Relaxed structures: Ti3MnFe2

One point defect at a time was put into Ti3MnFe2: Ti vacancy (next to 8 Fe); Fe-on-Mn antisite; Mn-on-Fe antisite. The perfect cell has 24 atoms. Its lattice was held, and the atoms relaxed.

A neutral Ti vacancy (next to 8 Fe) in Ti3MnFe2 (P4/mmm), 24-atom cell, spin-polarized, relaxed in PBEsol:
{"group": "I4/mmm", "cell": {"a": 5.843, "c": 17.572}, "sites": [["Fe", "16m", 0.2482, 0.2482, 0.4176], ["Mn", "8f", 0.25, 0.25, 0.25], ["Ti", "2b", 0, 0, 0.5], ["Ti", "4c", 0, 0.5, 0], ["Ti", "4e", 0, 0, 0.1587], ["Ti", "4e", 0, 0, 0.3336], ["Ti", "8g", 0, 0.5, 0.1654]]}

A neutral Ti vacancy (next to 8 Fe) in Ti3MnFe2 (P4/mmm), 24-atom cell, spin-polarized, relaxed in r2SCAN (doubtful):
{"group": "I4/mmm", "cell": {"a": 5.901, "c": 17.822}, "sites": [["Fe", "16m", 0.2438, 0.2438, 0.0805], ["Mn", "8f", 0.25, 0.25, 0.25], ["Ti", "2b", 0, 0, 0.5], ["Ti", "4c", 0, 0.5, 0], ["Ti", "4e", 0, 0, 0.1657], ["Ti", "4e", 0, 0, 0.331], ["Ti", "8g", 0, 0.5, 0.1666]]}

A neutral Fe-on-Mn antisite in Ti3MnFe2 (P4/mmm), 24-atom cell, spin-polarized, relaxed in PBEsol:
{"group": "I4/mmm", "cell": {"a": 5.843, "c": 17.572}, "sites": [["Fe", "2b", 0, 0, 0.5], ["Fe", "4e", 0, 0, 0.1678], ["Fe", "4e", 0, 0, 0.3326], ["Fe", "8g", 0, 0.5, 0.1676], ["Mn", "2a", 0, 0, 0], ["Mn", "4c", 0, 0.5, 0], ["Ti", "8f", 0.25, 0.25, 0.25], ["Ti", "16m", 0.2497, 0.2497, 0.0829]]}

A neutral Fe-on-Mn antisite in Ti3MnFe2 (P4/mmm), 24-atom cell, spin-polarized, relaxed in r2SCAN (doubtful):
{"group": "I4/mmm", "cell": {"a": 5.901, "c": 17.822}, "sites": [["Fe", "2b", 0, 0, 0.5], ["Fe", "4e", 0, 0, 0.1676], ["Fe", "4e", 0, 0, 0.3322], ["Fe", "8g", 0, 0.5, 0.1678], ["Mn", "2a", 0, 0, 0], ["Mn", "4c", 0, 0.5, 0], ["Ti", "8f", 0.25, 0.25, 0.25], ["Ti", "16m", 0.2486, 0.2486, 0.4161]]}

A neutral Mn-on-Fe antisite in Ti3MnFe2 (P4/mmm), 24-atom cell, spin-polarized, relaxed in PBEsol:
{"group": "I4mm", "cell": {"a": 5.843, "c": 17.572}, "sites": [["Fe", "2a", 0, 0, 0.1673], ["Fe", "2a", 0, 0, 0.6675], ["Fe", "2a", 0, 0, 0.8323], ["Fe", "4b", 0, 0.5, 0.1674], ["Fe", "4b", 0, 0.5, 0.3323], ["Mn", "2a", 0, 0, 0.3326], ["Mn", "2a", 0, 0, 0.5001], ["Mn", "2a", 0, 0, 0], ["Mn", "4b", 0, 0.5, 0.0003], ["Ti", "8c", 0.2496, 0.2496, 0.2502], ["Ti", "8c", 0.2497, 0.2497, 0.4164], ["Ti", "8c", 0.25, 0.25, 0.5834]]}

A neutral Mn-on-Fe antisite in Ti3MnFe2 (P4/mmm), 24-atom cell, spin-polarized, relaxed in r2SCAN (doubtful):
{"group": "I4mm", "cell": {"a": 5.901, "c": 17.822}, "sites": [["Fe", "2a", 0, 0, 0.1676], ["Fe", "2a", 0, 0, 0.6678], ["Fe", "2a", 0, 0, 0.8318], ["Fe", "4b", 0, 0.5, 0.1678], ["Fe", "4b", 0, 0.5, 0.3319], ["Mn", "2a", 0, 0, 0.3324], ["Mn", "2a", 0, 0, 0.5001], ["Mn", "2a", 0, 0, 0.9999], ["Mn", "4b", 0, 0.5, 0.0003], ["Ti", "8c", 0.2495, 0.2495, 0.2503], ["Ti", "8c", 0.2498, 0.2498, 0.4141], ["Ti", "8c", 0.25, 0.25, 0.0858]]}
